Relaxed structures: MgZn4O5

In MgZn4O5, every Mg atom was replaced by Ca or Cd. Each began in the structure of MgZn4O5, and the atoms and the lattice relaxed within its symmetry.

MgZn4O5 (C2/m), relaxed in HSE06:
{"group": "C2/m", "cell": {"a": 9.989, "b": 3.015, "c": 7.378, "beta": 119.52}, "sites": [["Mg", "2c", 0, 0, 0.5], ["O", "2a", 0, 0, 0], ["O", "4i", 0.0978, 0.5, 0.4021], ["O", "4i", 0.199, 0, 0.7974], ["Zn", "4i", 0.1017, 0.5, 0.9017], ["Zn", "4i", 0.1985, 0, 0.301]]}

CaZn4O5 (C2/m), unstable to distortion according to a learned potential, relaxed in PBEsol:
{"group": "C2/m", "cell": {"a": 10.18, "b": 3.096, "c": 7.562, "beta": 119.09}, "sites": [["Ca", "2c", 0, 0, 0.5], ["O", "2a", 0, 0, 0], ["O", "4i", 0.1052, 0.5, 0.3843], ["O", "4i", 0.208, 0, 0.8123], ["Zn", "4i", 0.1022, 0.5, 0.9082], ["Zn", "4i", 0.1932, 0, 0.2911]]}

CaZn4O5 (C2/m), unstable to distortion according to a learned potential, relaxed in r2SCAN:
{"group": "C2/m", "cell": {"a": 10.203, "b": 3.096, "c": 7.589, "beta": 119.05}, "sites": [["Ca", "2c", 0, 0, 0.5], ["O", "2a", 0, 0, 0], ["O", "4i", 0.105, 0.5, 0.3833], ["O", "4i", 0.208, 0, 0.8125], ["Zn", "4i", 0.1024, 0.5, 0.9085], ["Zn", "4i", 0.1926, 0, 0.2902]]}

CdZn4O5 (C2/m), relaxed in PBEsol:
{"group": "C2/m", "cell": {"a": 10.201, "b": 3.064, "c": 7.598, "beta": 119.31}, "sites": [["Cd", "2c", 0, 0, 0.5], ["O", "2a", 0, 0, 0], ["O", "4i", 0.1067, 0.5, 0.3827], ["O", "4i", 0.2069, 0, 0.8128], ["Zn", "4i", 0.0993, 0.5, 0.9046], ["Zn", "4i", 0.1973, 0, 0.2914]]}

CdZn4O5 (C2/m), relaxed in r2SCAN:
{"group": "C2/m", "cell": {"a": 10.214, "b": 3.067, "c": 7.609, "beta": 119.24}, "sites": [["Cd", "2c", 0, 0, 0.5], ["O", "2a", 0, 0, 0], ["O", "4i", 0.1064, 0.5, 0.3826], ["O", "4i", 0.2069, 0, 0.8126], ["Zn", "4i", 0.0998, 0.5, 0.9053], ["Zn", "4i", 0.1965, 0, 0.2911]]}

CdZn4O5 (C2/m), held on the lattice of MgZn4O5, relaxed in HSE06:
{"group": "C2/m", "cell": {"a": 9.989, "b": 3.015, "c": 7.378, "beta": 119.52}, "sites": [["Cd", "2c", 0, 0, 0.5], ["O", "2a", 0, 0, 0], ["O", "4i", 0.1083, 0.5, 0.3862], ["O", "4i", 0.2061, 0, 0.813], ["Zn", "4i", 0.0983, 0.5, 0.9035], ["Zn", "4i", 0.1998, 0, 0.2934]]}

CdZn4O5 (C2/m), held on the lattice of MgZn4O5, relaxed in PBEsol:
{"group": "C2/m", "cell": {"a": 9.974, "b": 3.013, "c": 7.367, "beta": 119.5}, "sites": [["Cd", "2c", 0, 0, 0.5], ["O", "2a", 0, 0, 0], ["O", "4i", 0.1091, 0.5, 0.3856], ["O", "4i", 0.2064, 0, 0.8142], ["Zn", "4i", 0.0975, 0.5, 0.9027], ["Zn", "4i", 0.2008, 0, 0.2933]]}

CdZn4O5 (C2/m), held on the lattice of MgZn4O5, relaxed in r2SCAN:
{"group": "C2/m", "cell": {"a": 9.978, "b": 3.012, "c": 7.369, "beta": 119.52}, "sites": [["Cd", "2c", 0, 0, 0.5], ["O", "2a", 0, 0, 0], ["O", "4i", 0.1089, 0.5, 0.3855], ["O", "4i", 0.2064, 0, 0.8139], ["Zn", "4i", 0.0979, 0.5, 0.9032], ["Zn", "4i", 0.2002, 0, 0.2932]]}
